Relaxed structures: ZrTi4S10

In ZrTi4S10, every S atom was replaced by O, Se or Te. Each began in the structure of ZrTi4S10, and the atoms and the lattice relaxed within its symmetry.

ZrTi4S10 (P-3m1), relaxed in rVV10 (our DFT code):
{"group": "P-3m1", "cell": {"a": 3.501, "c": 28.626}, "sites": [["S", "2d", "1/3", "2/3", 0.1477], ["S", "2d", "1/3", "2/3", 0.3455], ["S", "2d", "1/3", "2/3", 0.5542], ["S", "2d", "1/3", "2/3", 0.7522], ["S", "2d", "1/3", "2/3", 0.95], ["Ti", "2c", 0, 0, 0.0989], ["Ti", "2c", 0, 0, 0.2966], ["Zr", "1b", 0, 0, 0.5]]}

ZrTi4S10 (P-3m1), relaxed in LDA (SIESTA):
{"group": "P-3m1", "cell": {"a": 3.383, "c": 27.284}, "sites": [["S", "2d", "1/3", "2/3", 0.15], ["S", "2d", "1/3", "2/3", 0.3475], ["S", "2d", "1/3", "2/3", 0.5572], ["S", "2d", "1/3", "2/3", 0.7551], ["S", "2d", "1/3", "2/3", 0.9526], ["Ti", "2c", 0, 0, 0.0987], ["Ti", "2c", 0, 0, 0.2963], ["Zr", "1b", 0, 0, 0.5]]}

ZrTi4O10 (P-3m1), unstable to distortion according to a learned potential, relaxed in rVV10 (our DFT code):
{"group": "P-3m1", "cell": {"a": 3.075, "c": 22.706}, "sites": [["O", "2d", "1/3", "2/3", 0.1402], ["O", "2d", "1/3", "2/3", 0.3379], ["O", "2d", "1/3", "2/3", 0.5473], ["O", "2d", "1/3", "2/3", 0.7449], ["O", "2d", "1/3", "2/3", 0.9426], ["Ti", "2c", 0, 0, 0.0988], ["Ti", "2c", 0, 0, 0.2965], ["Zr", "1b", 0, 0, 0.5]]}

ZrTi4Te10 (P-3m1), relaxed in rVV10 (our DFT code):
{"group": "P-3m1", "cell": {"a": 3.867, "c": 33.1}, "sites": [["Te", "2d", "1/3", "2/3", 0.1503], ["Te", "2d", "1/3", "2/3", 0.3481], ["Te", "2d", "1/3", "2/3", 0.5567], ["Te", "2d", "1/3", "2/3", 0.7547], ["Te", "2d", "1/3", "2/3", 0.9525], ["Ti", "2c", 0, 0, 0.0989], ["Ti", "2c", 0, 0, 0.2968], ["Zr", "1b", 0, 0, 0.5]]}

ZrTi4Te10 (P-3m1), relaxed in LDA (SIESTA):
{"group": "P-3m1", "cell": {"a": 3.736, "c": 31.89}, "sites": [["Te", "2d", "1/3", "2/3", 0.1518], ["Te", "2d", "1/3", "2/3", 0.3496], ["Te", "2d", "1/3", "2/3", 0.5586], ["Te", "2d", "1/3", "2/3", 0.7563], ["Te", "2d", "1/3", "2/3", 0.9541], ["Ti", "2c", 0, 0, 0.0989], ["Ti", "2c", 0, 0, 0.2967], ["Zr", "1b", 0, 0, 0.5]]}

ZrTi4Se10 (P-3m1), held on the lattice of ZrTi4S10, relaxed in r2SCAN+D3(BJ) (our DFT code):
{"group": "P-3m1", "cell": {"a": 3.464, "c": 28.582}, "sites": [["Se", "2d", "1/3", "2/3", 0.152], ["Se", "2d", "1/3", "2/3", 0.3498], ["Se", "2d", "1/3", "2/3", 0.5591], ["Se", "2d", "1/3", "2/3", 0.7566], ["Se", "2d", "1/3", "2/3", 0.9544], ["Ti", "2c", 0, 0, 0.0989], ["Ti", "2c", 0, 0, 0.2966], ["Zr", "1b", 0, 0, 0.5]]}

ZrTi4Se10 (P-3m1), held on the lattice of ZrTi4S10, relaxed in rVV10 (our DFT code):
{"group": "P-3m1", "cell": {"a": 3.501, "c": 28.627}, "sites": [["Se", "2d", "1/3", "2/3", 0.1527], ["Se", "2d", "1/3", "2/3", 0.3504], ["Se", "2d", "1/3", "2/3", 0.5599], ["Se", "2d", "1/3", "2/3", 0.7574], ["Se", "2d", "1/3", "2/3", 0.955], ["Ti", "2c", 0, 0, 0.0988], ["Ti", "2c", 0, 0, 0.2965], ["Zr", "1b", 0, 0, 0.5]]}
